Relaxed structures from a DFT study of Bi on B's site in BN (P63/mmc)

They can include metastable forms and reference structures, such as a clean host or a free molecule. Learned potentials proposed many of the starting structures, and made any amorphous part.

A periodic cell (B47BiN48, charge -1, atomic moments summing to 0.6 μB), relaxed in r2SCAN+rVV10:
96
Lattice="3.7508 -6.4965 6.5286 -7.5016 0 6.5286 -5.001 -8.662 0" pbc="T T T"
Bi -4.655 -7.057 0.569
B -1.281 -0.719 1.635
B -0.01 -2.859 1.707
N 0.003 -1.418 1.746
N -1.262 -3.593 1.779
B -2.515 -2.866 1.838
N -2.528 -1.439 1.755
B -1.276 -5.042 1.852
B -3.713 -9.377 1.965
N -3.758 -3.56 1.959
N -2.509 -5.762 2.1
B -2.464 -7.25 2.176
B -3.787 -4.992 2.177
N -3.638 -8.013 2.339
N -5.035 -5.634 2.266
N -2.523 -11.526 4.697
N 1.241 -5.037 4.722
B -3.765 -12.25 4.773
N -8.766 -9.369 4.843
B -8.764 -7.925 4.775
B -5.014 -1.435 4.791
N -5.011 -11.535 4.912
B -7.512 -10.088 4.929
B -2.515 -10.093 4.882
N -1.258 -9.374 4.912
N -7.515 -7.205 4.888
N -0.003 -7.203 4.922
B -7.514 -5.762 4.904
B -0.005 -5.759 4.892
B -6.265 -3.599 4.932
N -5.014 -2.873 4.935
B -5.009 -10.089 4.959
N -6.262 -9.367 4.956
N -3.759 -9.376 5.009
B -6.258 -7.922 4.961
B -3.764 -7.926 5.006
B -1.257 -7.929 4.987
B -5.014 -5.765 5.014
N -6.27 -5.039 5.01
N -1.252 -5.037 5.003
B -3.762 -3.595 5.002
B -1.258 -3.594 4.969
N -2.51 -2.871 4.984
N -5.013 -7.205 5.059
N -2.502 -7.205 5.067
B -2.506 -5.762 5.051
N -3.758 -5.037 5.063
N -2.643 -14.503 7.891
B -3.771 -5.037 8.047
N -3.757 -3.598 8.049
B -3.786 -13.709 8.098
N -6.257 -12.253 8.075
B -7.506 -11.534 8.075
B -4.993 -11.537 8.129
N -7.502 -10.092 8.122
N -5.009 -10.088 8.135
B -6.255 -9.369 8.121
N -6.256 -7.924 8.121
N -3.77 -7.913 8.103
B -5.015 -7.196 8.078
B -2.517 -7.199 8.11
N -5.025 -5.754 8.063
N -2.524 -5.758 8.061
B -6.276 -5.033 8.133
B -1.276 -5.035 8.105
B -5.003 -2.881 8.146
N -3.745 -12.25 8.189
B -3.765 -9.353 8.174
N -1.272 -7.919 8.19
B -7.499 -7.205 8.243
B -0.021 -7.202 8.205
N -7.521 -5.759 8.234
N -0.045 -5.759 8.172
N -6.263 -3.593 8.158
N -9.985 -10.119 8.285
N -2.529 -10.054 8.328
B -8.746 -9.376 8.272
B -1.265 -9.355 8.339
N -8.717 -7.935 8.409
B -2.497 -11.501 8.454
N -3.775 -5.044 10.884
B -7.515 -14.438 11.05
N -6.259 -13.701 11.135
B -8.776 -12.255 11.117
N -2.507 -7.225 11.129
B -5.024 -5.764 11.071
B -6.261 -12.255 11.19
N -7.511 -11.529 11.15
B -3.758 -7.935 11.223
N -5.011 -7.206 11.192
N -5.016 -11.538 11.343
B -7.514 -10.096 11.321
B -6.26 -7.926 11.346
B -5.013 -10.094 11.36
N -6.262 -9.37 11.358
N -3.764 -9.371 11.372

A periodic cell (B47BiN48, charge -2), relaxed in r2SCAN+rVV10:
96
Lattice="3.7508 -6.4965 6.5286 -7.5016 0 6.5286 -5.001 -8.662 0" pbc="T T T"
B -3.781 -5.006 1.018
N -2.489 -5.778 1.096
N -0.002 -1.45 1.374
N -3.75 -3.629 1.507
N -1.25 -3.623 1.496
B -2.508 -2.913 1.52
B 0.002 -2.879 1.497
N -2.522 -1.479 1.54
B -1.27 -0.751 1.521
N -6.328 -8.014 1.716
Bi -4.516 -7.24 2.64
B -3.753 -12.263 4.886
N -5.02 -11.54 4.907
N -2.535 -11.54 4.916
N -8.756 -9.379 4.939
B -8.767 -7.925 4.914
N -7.491 -7.213 4.945
N -0.008 -7.22 4.9
B -7.502 -5.768 4.895
B 0.004 -5.771 4.905
N 1.237 -5.05 4.866
B -6.253 -3.608 4.9
B -1.258 -3.604 4.933
N -4.999 -2.892 4.909
B -5.021 -1.439 4.922
B -7.514 -10.098 4.972
B -2.516 -10.122 5.006
N -1.257 -9.387 4.964
B -1.25 -7.95 5.004
N -1.26 -5.051 4.958
N -6.253 -5.048 5.008
B -3.756 -3.608 4.992
N -2.508 -2.882 4.954
B -5.005 -10.108 5.061
N -6.258 -9.38 5.071
B -6.268 -7.94 5.134
B -5.008 -5.761 5.138
B -2.499 -5.771 5.101
N -3.749 -5.044 5.141
N -3.759 -9.393 5.192
B -3.749 -7.957 5.24
N -2.501 -7.218 5.164
N -5.012 -7.216 5.295
B -1.276 -12.264 5.419
N -1.278 -11.999 7.027
N -11.062 -8.04 7.097
B -9.913 -7.25 7.495
B -2.47 -11.519 7.7
B -11.221 -9.35 7.818
N -3.72 -12.28 7.944
B -8.763 -5.065 7.935
N -8.723 -7.944 7.967
B -3.746 -13.736 8.086
B -4.973 -11.572 8.123
N -9.99 -10.113 8.087
N -2.499 -10.117 8.134
B -8.745 -9.395 8.087
B -1.248 -9.399 8.138
B -7.491 -7.225 8.13
N -7.507 -5.782 8.1
N -0.019 -5.789 8.123
N -6.251 -3.612 8.136
N -6.24 -12.284 8.2
B -7.495 -11.563 8.247
N -7.495 -10.116 8.207
N -4.995 -10.123 8.201
B -6.245 -9.4 8.231
B -3.743 -9.402 8.242
N -1.256 -7.956 8.246
B -0.007 -7.235 8.159
B -6.258 -5.052 8.197
B -1.258 -5.068 8.206
B -4.997 -2.885 8.193
N -6.248 -7.951 8.257
N -3.753 -7.954 8.319
B -5.001 -7.225 8.309
B -2.503 -7.229 8.303
N -5.01 -5.781 8.295
N -2.509 -5.786 8.278
B -3.756 -5.058 8.309
N -3.748 -3.616 8.258
N -4.991 -11.551 11.279
B -5 -10.109 11.298
N -6.251 -9.383 11.309
N -3.749 -9.391 11.336
B -6.265 -12.275 11.367
N -7.491 -11.545 11.432
B -7.502 -10.127 11.386
B -6.246 -7.939 11.367
B -3.745 -7.937 11.402
N -5.005 -7.223 11.388
N -6.24 -13.706 11.481
N -2.507 -7.241 11.492
B -4.975 -5.756 11.46
N -8.776 -13.725 11.606
B -7.522 -14.448 11.957

A periodic cell (B99BiN100), relaxed in r2SCAN+rVV10:
200
Lattice="12.5026 0 0 6.2513 10.8276 0 0 0 13.0573" pbc="T T T"
Bi 12.537 1.445 0.698
N 6.251 0.718 1.621
N 5.004 2.889 1.645
N 7.499 2.888 1.631
B 6.252 3.612 1.611
N 6.251 5.053 1.597
N 8.748 5.054 1.633
B 5.003 5.773 1.628
B 7.499 5.774 1.61
N 7.5 7.216 1.64
N 10.004 7.22 1.624
B 11.255 7.94 1.638
N 11.26 9.379 1.642
B 12.503 10.103 1.636
B 5.02 1.445 1.683
B 7.483 1.444 1.676
B 3.75 3.607 1.699
B 8.752 3.609 1.67
N 3.753 5.053 1.663
B 9.99 5.79 1.68
B 15.013 5.789 1.709
N 5.001 7.215 1.657
N 12.503 7.225 1.657
N 15.001 7.219 1.657
B 6.251 7.941 1.688
B 8.759 7.922 1.681
B 13.752 7.939 1.655
B 16.245 7.922 1.702
N 13.746 9.378 1.651
N 3.802 0.712 1.809
N 8.703 0.714 1.794
N 2.502 2.886 1.822
N 10 2.888 1.779
N 11.233 5.099 1.804
N 13.77 5.098 1.825
B 12.502 5.793 1.767
N 8.784 9.344 1.803
N 16.222 9.344 1.811
N 6.253 9.383 1.802
B 10.02 10.094 1.756
B 14.986 10.095 1.757
B 2.564 1.42 1.94
B 9.942 1.425 1.888
B 11.238 3.67 1.905
B 13.765 3.671 1.93
B 7.551 10.061 1.929
B 17.456 10.063 1.903
N 11.11 0.64 1.989
N 12.501 3.051 2.026
N 1.395 0.637 2.068
B 1.247 0.724 4.933
B 3.751 0.723 4.938
B 6.252 0.723 4.921
B 8.753 0.723 4.929
B 11.257 0.725 4.928
N 5.002 1.444 4.929
N 7.501 1.444 4.922
N 10.001 1.444 4.937
B 2.501 2.887 4.945
B 5.002 2.888 4.924
B 7.502 2.888 4.917
B 10.003 2.887 4.935
B 12.503 2.883 4.933
N 3.752 3.61 4.934
N 6.252 3.61 4.912
N 8.751 3.61 4.923
N 11.252 3.61 4.944
N 13.755 3.61 4.948
B 3.752 5.053 4.926
B 6.252 5.053 4.909
B 8.752 5.053 4.919
B 11.253 5.052 4.936
B 13.754 5.052 4.939
N 5.002 5.774 4.916
N 7.502 5.774 4.911
N 10.002 5.775 4.927
N 12.503 5.775 4.936
N 15.004 5.775 4.934
B 5.002 7.218 4.922
B 7.502 7.218 4.922
B 10.002 7.218 4.924
B 12.504 7.218 4.923
B 15.004 7.218 4.926
N 6.252 7.939 4.928
N 8.752 7.939 4.929
N 11.253 7.94 4.918
N 13.754 7.94 4.919
N 16.254 7.94 4.928
B 6.252 9.385 4.939
B 8.751 9.384 4.939
B 11.253 9.384 4.92
B 13.754 9.384 4.919
B 16.255 9.384 4.93
N 7.502 10.104 4.948
N 10.003 10.105 4.936
N 12.503 10.106 4.916
N 15.003 10.106 4.928
N 17.504 10.105 4.94
N 2.502 1.444 4.951
N 12.503 1.444 4.963
N 1.252 0.718 8.031
N 11.251 0.717 8.027
B 12.502 1.441 8.019
N 12.504 2.887 8.03
N 3.752 0.717 8.111
N 8.75 0.719 8.105
B 2.502 1.44 8.066
B 5.001 1.44 8.136
B 7.5 1.44 8.133
B 10.001 1.44 8.062
N 2.504 2.885 8.082
N 5.003 2.883 8.142
N 7.502 2.884 8.141
N 10.002 2.884 8.082
B 3.753 3.607 8.12
B 6.252 3.606 8.149
B 8.752 3.606 8.123
B 11.253 3.607 8.065
B 13.755 3.607 8.064
N 8.755 5.049 8.143
N 3.754 5.05 8.137
N 11.255 5.051 8.11
N 13.757 5.051 8.107
B 5.005 5.771 8.145
B 7.505 5.771 8.149
B 10.004 5.771 8.136
B 12.506 5.772 8.12
B 15.007 5.772 8.129
N 5.003 7.215 8.134
N 7.505 7.215 8.139
N 15.005 7.216 8.143
B 6.254 7.935 8.117
B 8.755 7.936 8.136
B 13.755 7.938 8.147
B 16.256 7.937 8.126
N 6.252 9.379 8.078
N 8.752 9.379 8.11
N 13.753 9.381 8.147
N 16.253 9.38 8.101
B 7.502 10.101 8.064
B 10.003 10.101 8.123
B 15.003 10.103 8.115
B 17.503 10.101 8.06
N 6.251 0.718 8.15
N 6.255 5.05 8.154
N 10.006 7.215 8.154
N 12.505 7.215 8.152
B 11.255 7.937 8.155
N 11.253 9.38 8.155
B 12.503 10.102 8.152
N 12.501 1.445 10.837
B 1.253 0.721 11.014
B 11.248 0.721 11.018
B 12.502 2.892 11.018
N 2.495 1.443 11.185
N 10.007 1.443 11.19
B 2.502 2.889 11.231
B 10 2.889 11.238
N 11.256 3.607 11.19
N 13.749 3.607 11.186
B 6.251 9.383 11.229
N 7.5 10.111 11.183
N 17.504 10.111 11.185
B 3.748 0.722 11.325
B 8.754 0.722 11.328
B 11.254 5.052 11.329
B 13.751 5.052 11.325
B 8.751 9.387 11.325
B 16.253 9.387 11.323
B 6.251 0.723 11.426
N 4.997 1.444 11.402
N 7.505 1.444 11.404
B 5 2.888 11.402
B 7.503 2.888 11.405
N 3.747 3.608 11.36
N 6.251 3.609 11.429
N 8.755 3.608 11.365
B 3.749 5.053 11.398
B 6.251 5.054 11.429
B 8.753 5.053 11.405
N 5 5.776 11.425
N 7.502 5.776 11.429
N 10.004 5.773 11.406
N 12.502 5.773 11.368
N 15 5.773 11.399
B 5.001 7.221 11.396
B 7.501 7.221 11.402
B 10.002 7.22 11.428
B 12.502 7.219 11.424
B 15.002 7.22 11.42
N 6.251 7.945 11.356
N 8.751 7.945 11.403
N 11.252 7.941 11.437
N 13.753 7.941 11.433
N 16.254 7.945 11.396
B 11.251 9.385 11.425
B 13.753 9.385 11.424
N 9.999 10.108 11.367
N 12.502 10.107 11.436
N 15.005 10.108 11.366

A periodic cell (B99BiN100, charge -2), relaxed in r2SCAN+rVV10:
200
Lattice="12.5026 0 0 6.2513 10.8276 0 0 0 13.0573" pbc="T T T"
N 11.008 0.558 0.409
B 9.967 1.387 0.986
N 9.991 2.879 1.107
N 12.496 2.985 1.082
B 11.257 3.652 1.093
B 17.454 10.119 1.1
N 11.239 5.088 1.32
B 8.764 3.597 1.378
B 13.728 3.623 1.381
B 9.998 5.786 1.449
N 6.237 9.415 1.35
N 8.752 0.722 1.468
N 7.507 2.888 1.529
N 8.753 5.051 1.475
N 13.763 5.077 1.466
B 12.502 5.782 1.458
N 7.498 7.228 1.55
B 8.755 7.942 1.532
B 6.245 7.972 1.491
N 8.764 9.372 1.524
N 16.252 9.387 1.517
B 15.005 10.107 1.543
N 3.774 0.718 1.601
N 6.264 0.722 1.648
B 5.012 1.442 1.625
B 7.515 1.443 1.568
N 2.483 2.885 1.608
N 5.002 2.888 1.642
B 3.734 3.602 1.625
B 6.255 3.608 1.598
N 3.752 5.054 1.613
N 6.254 5.055 1.593
B 5.002 5.78 1.598
B 7.504 5.779 1.553
B 15.006 5.784 1.591
N 5.004 7.226 1.565
N 10.003 7.222 1.554
N 12.505 7.222 1.6
B 11.256 7.94 1.598
B 13.757 7.941 1.648
B 16.258 7.954 1.606
N 11.261 9.382 1.642
B 7.507 10.111 1.572
B 10.008 10.102 1.598
B 2.505 1.426 1.704
N 15.009 7.226 1.658
N 13.756 9.384 1.663
B 12.509 10.106 1.656
N 1.343 0.649 1.912
Bi 12.14 1.63 2.791
B 6.249 0.728 4.931
N 4.995 1.448 4.944
B 12.526 2.847 4.943
B 5 2.893 4.942
N 6.252 3.613 4.905
B 3.75 5.057 4.94
B 6.251 5.057 4.889
B 8.752 5.055 4.923
N 5.001 5.78 4.897
N 7.5 5.779 4.881
N 10.001 5.777 4.922
N 12.503 5.774 4.931
B 4.999 7.223 4.94
B 7.498 7.223 4.92
B 10 7.219 4.897
B 12.501 7.214 4.893
B 15.002 7.221 4.926
N 8.748 7.944 4.924
N 11.249 7.944 4.886
N 13.751 7.945 4.909
B 11.247 9.389 4.908
B 13.753 9.389 4.933
N 12.499 10.111 4.913
B 3.739 0.729 5.012
N 7.502 1.447 4.97
B 7.502 2.892 4.954
N 3.756 3.615 4.992
N 8.749 3.613 4.998
B 11.252 5.04 4.976
B 13.757 5.045 5.004
N 15.006 5.781 4.95
N 6.248 7.943 4.982
N 16.252 7.944 4.962
B 8.746 9.386 5.016
N 9.995 10.111 4.971
N 15.002 10.109 5.029
B 8.756 0.729 5.079
N 2.494 1.446 5.148
B 2.499 2.901 5.1
B 10.005 2.896 5.127
N 11.245 3.612 5.086
N 13.773 3.624 5.125
B 16.252 9.383 5.082
N 9.995 1.445 5.246
B 6.245 9.378 5.157
N 7.501 10.096 5.19
B 1.249 0.713 5.31
N 17.495 10.085 5.271
B 11.252 0.707 5.368
N 12.502 1.417 5.467
N 6.251 5.053 8.14
N 8.753 5.052 8.148
B 7.503 5.774 8.149
N 3.752 0.719 8.232
N 6.249 0.722 8.184
N 8.749 0.722 8.245
B 4.999 1.443 8.197
B 7.502 1.442 8.204
N 2.501 2.885 8.242
N 5 2.887 8.177
N 7.501 2.887 8.169
N 10.003 2.887 8.233
B 3.747 3.608 8.194
B 6.251 3.608 8.159
B 8.755 3.606 8.182
B 11.256 3.606 8.235
B 13.749 3.606 8.241
N 3.75 5.053 8.169
N 11.254 5.053 8.184
N 13.753 5.053 8.199
B 5 5.775 8.16
B 10.005 5.771 8.162
B 12.503 5.773 8.181
B 15.001 5.774 8.179
N 5 7.219 8.179
N 7.502 7.218 8.169
N 10.003 7.217 8.157
N 12.503 7.218 8.16
N 15.002 7.219 8.175
B 6.251 7.942 8.21
B 8.753 7.94 8.188
B 11.253 7.938 8.165
B 13.752 7.941 8.176
B 16.252 7.943 8.205
N 8.753 9.382 8.237
N 11.252 9.382 8.179
N 13.751 9.384 8.189
B 10.002 10.104 8.22
B 12.502 10.106 8.185
B 15.002 10.107 8.235
N 1.253 0.719 8.319
N 11.25 0.721 8.315
B 2.499 1.442 8.274
B 10.004 1.442 8.284
B 12.501 1.443 8.313
N 12.503 2.887 8.286
N 6.252 9.382 8.274
N 16.251 9.384 8.252
B 7.501 10.106 8.289
B 17.503 10.108 8.307
B 8.763 0.736 11.348
N 7.493 1.447 11.321
B 7.499 2.89 11.314
B 9.999 2.874 11.314
N 8.744 3.614 11.263
N 11.251 3.61 11.335
B 11.252 5.044 11.326
B 8.749 5.051 11.301
N 7.499 5.775 11.327
N 10 5.776 11.311
N 12.502 5.776 11.346
B 5.001 7.218 11.34
B 7.499 7.219 11.345
N 6.253 7.932 11.325
N 16.251 7.933 11.329
B 3.744 0.727 11.428
B 6.25 0.727 11.383
N 2.502 1.447 11.42
N 4.999 1.447 11.407
N 9.987 1.455 11.372
B 2.497 2.888 11.402
B 4.998 2.89 11.393
B 12.504 2.864 11.429
N 3.751 3.612 11.397
N 6.247 3.612 11.355
N 13.756 3.61 11.357
B 13.752 5.046 11.357
B 3.749 5.053 11.379
B 6.249 5.054 11.351
N 5 5.773 11.361
N 15.002 5.774 11.365
B 10 7.218 11.363
B 12.503 7.218 11.38
B 15.004 7.218 11.363
N 8.751 7.941 11.373
N 11.251 7.942 11.394
N 13.752 7.942 11.386
B 6.24 9.387 11.374
B 8.743 9.39 11.42
B 11.251 9.388 11.418
B 13.761 9.39 11.395
B 16.27 9.387 11.356
N 7.502 10.106 11.431
N 10.001 10.108 11.428
N 12.502 10.108 11.408
N 15.005 10.108 11.38
N 17.508 10.082 11.376
B 1.23 0.735 11.459
N 12.509 1.445 11.496
B 11.234 0.703 11.894

A periodic cell (B99BiN100, charge -1, atomic moments summing to 0.7 μB), relaxed in r2SCAN+rVV10:
200
Lattice="12.5026 0 0 6.2513 10.8276 0 0 0 13.0573" pbc="T T T"
N 11.039 0.592 0.49
B 9.945 1.404 1.006
N 12.488 3.016 1.148
B 17.449 10.092 1.079
N 9.991 2.882 1.177
B 11.243 3.67 1.159
N 6.235 9.392 1.3
B 8.758 3.603 1.427
B 13.74 3.642 1.383
N 11.235 5.098 1.363
B 7.525 10.077 1.414
N 3.782 0.719 1.542
N 8.742 0.724 1.453
N 8.751 5.052 1.519
N 13.763 5.087 1.472
B 9.993 5.791 1.486
B 12.501 5.791 1.476
B 8.757 7.931 1.521
B 6.244 7.956 1.478
N 8.775 9.356 1.457
N 16.247 9.381 1.481
B 10.011 10.101 1.546
B 15 10.107 1.518
N 1.353 0.637 1.599
N 6.261 0.725 1.648
B 2.521 1.428 1.557
B 5.014 1.446 1.607
B 7.506 1.447 1.572
N 2.488 2.89 1.56
N 5.001 2.891 1.637
N 7.504 2.891 1.555
B 3.738 3.607 1.61
B 6.252 3.611 1.612
N 3.75 5.057 1.619
N 6.251 5.055 1.614
B 5 5.778 1.61
B 7.5 5.777 1.576
B 15.008 5.79 1.588
N 5.001 7.222 1.568
N 7.497 7.223 1.552
N 10.004 7.222 1.577
N 12.505 7.228 1.61
B 11.255 7.944 1.603
B 13.756 7.946 1.642
B 16.256 7.948 1.59
N 11.261 9.384 1.63
B 12.508 10.11 1.645
N 15.007 7.229 1.651
N 13.755 9.388 1.65
Bi 12.227 1.494 2.635
B 6.25 0.724 4.91
N 4.997 1.446 4.926
N 7.504 1.445 4.944
B 5 2.89 4.921
B 7.503 2.888 4.928
N 6.252 3.61 4.887
B 3.75 5.054 4.925
B 6.252 5.055 4.876
B 8.754 5.053 4.907
N 5.001 5.777 4.885
N 7.503 5.777 4.868
N 10.005 5.773 4.909
N 15.002 5.775 4.935
B 5 7.221 4.922
B 7.501 7.222 4.899
B 10.002 7.22 4.881
B 12.502 7.218 4.897
B 15.003 7.22 4.912
N 8.75 7.945 4.898
N 11.251 7.942 4.877
N 13.752 7.942 4.899
N 16.253 7.944 4.939
B 11.25 9.387 4.893
B 13.753 9.387 4.916
N 9.998 10.11 4.946
N 12.501 10.108 4.897
B 3.747 0.725 4.997
B 8.752 0.724 5.045
N 3.749 3.61 4.967
N 8.756 3.608 4.967
B 11.254 5.051 4.996
B 13.753 5.052 5.017
N 12.502 5.773 4.959
N 6.25 7.946 4.954
B 8.749 9.388 4.979
B 16.253 9.385 5.04
N 15.004 10.108 4.995
N 2.498 1.446 5.143
B 2.502 2.892 5.102
B 9.999 2.888 5.12
N 11.254 3.608 5.141
B 6.248 9.382 5.105
N 7.499 10.11 5.125
N 9.998 1.444 5.208
N 13.757 3.614 5.171
N 17.5 10.101 5.201
B 1.255 0.721 5.285
B 11.245 0.714 5.345
B 12.509 2.887 5.262
N 12.502 1.436 5.472
N 6.255 5.056 8.139
B 7.506 5.777 8.149
N 3.755 0.724 8.22
N 6.255 0.725 8.171
N 8.755 0.724 8.239
B 5.004 1.446 8.189
B 7.506 1.445 8.197
N 5.005 2.89 8.172
N 7.506 2.89 8.169
B 3.753 3.612 8.199
B 6.256 3.611 8.157
B 8.758 3.611 8.197
N 3.754 5.056 8.169
N 8.756 5.055 8.156
N 11.257 5.056 8.208
N 13.757 5.056 8.216
B 5.005 5.778 8.157
B 10.007 5.776 8.174
B 12.507 5.777 8.2
B 15.006 5.778 8.186
N 5.005 7.222 8.169
N 7.506 7.221 8.159
N 10.007 7.221 8.154
N 12.507 7.221 8.162
N 15.007 7.222 8.169
B 6.255 7.944 8.2
B 8.756 7.943 8.179
B 11.257 7.942 8.162
B 13.757 7.944 8.172
B 16.257 7.945 8.196
N 8.756 9.386 8.217
N 11.257 9.386 8.164
N 13.757 9.387 8.177
N 16.257 9.387 8.239
B 10.006 10.107 8.206
B 12.507 10.108 8.173
B 15.007 10.109 8.227
N 1.257 0.723 8.319
N 11.255 0.724 8.322
B 2.504 1.445 8.277
B 10.007 1.445 8.295
B 12.505 1.445 8.34
N 2.505 2.89 8.252
N 10.006 2.89 8.254
N 12.507 2.891 8.312
B 11.257 3.611 8.272
B 13.756 3.611 8.272
N 6.256 9.386 8.26
B 7.505 10.108 8.28
B 17.507 10.11 8.297
N 7.495 1.446 11.332
B 7.5 2.889 11.329
N 8.745 3.613 11.295
B 11.252 5.045 11.35
B 8.75 5.051 11.321
N 7.5 5.774 11.336
N 10 5.775 11.332
B 5.001 7.218 11.342
B 7.499 7.218 11.345
N 6.252 7.934 11.328
N 16.252 7.935 11.336
B 3.746 0.725 11.407
B 6.251 0.725 11.375
B 8.761 0.733 11.376
N 2.503 1.446 11.408
N 5 1.445 11.391
N 9.988 1.455 11.432
B 2.499 2.887 11.396
B 5 2.889 11.386
B 9.999 2.876 11.355
B 12.505 2.867 11.443
N 3.752 3.611 11.391
N 6.248 3.611 11.36
N 11.251 3.609 11.37
N 13.756 3.61 11.368
B 13.753 5.047 11.365
B 3.75 5.052 11.376
B 6.25 5.053 11.355
N 5 5.773 11.361
N 12.502 5.775 11.36
N 15.003 5.774 11.366
B 10 7.218 11.365
B 12.503 7.217 11.382
B 15.005 7.218 11.363
N 8.751 7.94 11.366
N 11.252 7.94 11.391
N 13.753 7.941 11.385
B 6.242 9.387 11.393
B 8.745 9.389 11.405
B 11.251 9.386 11.402
B 13.759 9.389 11.394
B 16.268 9.387 11.382
N 7.502 10.106 11.431
N 10.002 10.106 11.405
N 12.502 10.107 11.397
N 15.005 10.107 11.398
N 17.507 10.086 11.438
B 1.234 0.734 11.464
N 12.512 1.447 11.519
B 11.245 0.715 11.911

A periodic cell (B99BiN100, charge +1, atomic moments summing to 0.7 μB), relaxed in r2SCAN+rVV10:
200
Lattice="12.5026 0 0 6.2513 10.8276 0 0 0 13.0573" pbc="T T T"
Bi 12.555 1.497 0.61
N 6.254 0.721 1.631
N 7.498 2.891 1.639
B 6.246 3.612 1.618
N 6.249 5.051 1.598
N 8.748 5.056 1.638
B 5.002 5.769 1.631
B 7.497 5.772 1.61
N 7.503 7.213 1.635
N 10.007 7.22 1.626
B 11.256 7.94 1.64
N 11.263 9.381 1.643
B 12.505 10.107 1.644
B 5.018 1.445 1.696
B 7.484 1.451 1.679
N 4.999 2.888 1.655
B 3.748 3.607 1.712
B 8.745 3.617 1.69
N 3.751 5.051 1.674
B 9.989 5.791 1.684
B 15.014 5.787 1.724
N 5.003 7.213 1.655
N 12.507 7.226 1.662
N 15.004 7.22 1.662
B 6.255 7.932 1.688
B 8.761 7.92 1.674
B 13.756 7.94 1.661
B 16.251 7.922 1.7
N 13.753 9.383 1.658
N 3.796 0.712 1.824
N 8.714 0.719 1.807
N 2.496 2.885 1.84
N 9.994 2.9 1.827
N 11.234 5.099 1.819
B 12.504 5.795 1.783
N 8.785 9.345 1.796
N 6.258 9.374 1.805
N 16.233 9.354 1.815
B 10.023 10.095 1.756
B 14.991 10.098 1.762
N 11.112 0.643 1.921
B 2.557 1.422 1.938
B 9.938 1.452 1.916
B 11.231 3.676 1.941
N 13.768 5.094 1.855
B 17.482 10.049 1.908
B 7.551 10.057 1.902
N 1.375 0.637 1.992
N 12.489 3.036 2.042
B 13.766 3.665 1.969
B 1.249 0.724 4.936
B 3.752 0.722 4.939
B 6.252 0.723 4.923
B 8.752 0.724 4.924
B 11.258 0.725 4.932
N 2.502 1.444 4.943
N 5.002 1.444 4.93
N 7.502 1.444 4.92
N 10.003 1.445 4.923
B 2.502 2.888 4.949
B 5.002 2.888 4.928
B 7.501 2.888 4.92
B 10.002 2.89 4.935
B 12.504 2.885 4.94
N 3.752 3.61 4.937
N 6.252 3.61 4.913
N 8.751 3.61 4.923
N 11.252 3.61 4.943
N 13.755 3.61 4.95
B 3.752 5.053 4.933
B 6.252 5.053 4.913
B 8.752 5.053 4.921
B 11.253 5.054 4.941
B 13.754 5.053 4.948
N 5.002 5.775 4.917
N 7.502 5.775 4.91
N 10.002 5.775 4.927
N 12.503 5.776 4.941
N 15.004 5.776 4.939
B 5.001 7.218 4.923
B 7.502 7.218 4.919
B 10.002 7.218 4.923
B 12.504 7.218 4.927
B 15.004 7.218 4.93
N 6.252 7.939 4.921
N 8.752 7.94 4.922
N 11.253 7.941 4.916
N 13.754 7.941 4.92
N 16.254 7.94 4.925
B 6.254 9.383 4.93
B 8.753 9.384 4.932
B 11.252 9.385 4.922
B 13.753 9.384 4.919
B 16.255 9.383 4.926
N 7.503 10.104 4.935
N 10.003 10.105 4.931
N 12.504 10.106 4.914
N 15.004 10.107 4.919
N 17.505 10.105 4.922
N 12.504 1.444 4.959
N 1.253 0.715 8.021
N 11.251 0.715 8.016
B 12.504 1.438 8.01
N 12.503 2.883 8.021
N 3.752 0.717 8.102
N 6.253 0.717 8.145
N 8.753 0.716 8.1
B 2.503 1.438 8.057
B 5.002 1.438 8.13
B 7.503 1.438 8.128
B 10.001 1.438 8.054
N 2.501 2.882 8.075
N 5.002 2.882 8.139
N 7.502 2.882 8.138
N 10.001 2.882 8.072
B 3.752 3.604 8.118
B 6.252 3.604 8.148
B 8.751 3.604 8.117
B 11.251 3.605 8.056
B 13.753 3.605 8.058
N 3.75 5.047 8.138
N 8.751 5.048 8.138
N 11.252 5.047 8.102
N 13.752 5.048 8.104
B 5 5.769 8.147
B 7.501 5.769 8.147
B 10.002 5.769 8.13
B 12.502 5.77 8.116
B 15.002 5.769 8.13
N 5.001 7.213 8.135
N 7.502 7.213 8.136
N 10.001 7.213 8.147
N 12.502 7.213 8.149
N 15.002 7.213 8.144
B 6.251 7.934 8.115
B 8.752 7.935 8.129
B 11.251 7.934 8.148
B 13.752 7.934 8.147
B 16.252 7.934 8.127
N 6.252 9.378 8.071
N 8.753 9.379 8.102
N 11.253 9.378 8.148
N 13.753 9.378 8.146
N 16.254 9.377 8.099
B 7.503 10.099 8.056
B 10.004 10.1 8.115
B 12.503 10.101 8.147
B 15.003 10.099 8.113
B 17.503 10.098 8.054
N 6.25 5.048 8.155
N 12.501 1.444 10.813
B 1.256 0.719 10.985
B 11.246 0.719 10.995
B 12.501 2.895 10.984
N 2.494 1.443 11.169
N 10.007 1.443 11.179
B 2.503 2.89 11.212
B 9.999 2.89 11.218
N 11.256 3.607 11.169
N 13.748 3.606 11.168
B 6.251 9.381 11.216
N 7.5 10.112 11.17
N 17.505 10.112 11.177
B 3.749 0.722 11.314
B 8.753 0.722 11.319
B 11.253 5.054 11.315
B 13.751 5.053 11.314
B 8.752 9.386 11.314
B 16.253 9.386 11.318
B 6.251 0.723 11.42
N 4.997 1.444 11.398
N 7.505 1.444 11.401
B 5 2.888 11.393
B 7.502 2.888 11.396
N 3.746 3.608 11.352
N 6.251 3.609 11.428
N 8.756 3.608 11.357
B 3.749 5.053 11.392
B 6.251 5.054 11.427
B 8.753 5.054 11.395
N 4.999 5.776 11.426
N 7.502 5.776 11.428
N 10.004 5.773 11.399
N 12.502 5.772 11.362
N 15 5.773 11.397
B 5.001 7.221 11.393
B 7.502 7.221 11.393
B 10.002 7.22 11.42
B 12.503 7.219 11.422
B 15.003 7.219 11.419
N 6.251 7.946 11.353
N 8.751 7.945 11.398
N 11.252 7.941 11.438
N 13.753 7.941 11.437
N 16.254 7.945 11.398
B 11.252 9.385 11.422
B 13.753 9.385 11.422
N 9.999 10.108 11.361
N 12.503 10.107 11.437
N 15.006 10.108 11.366
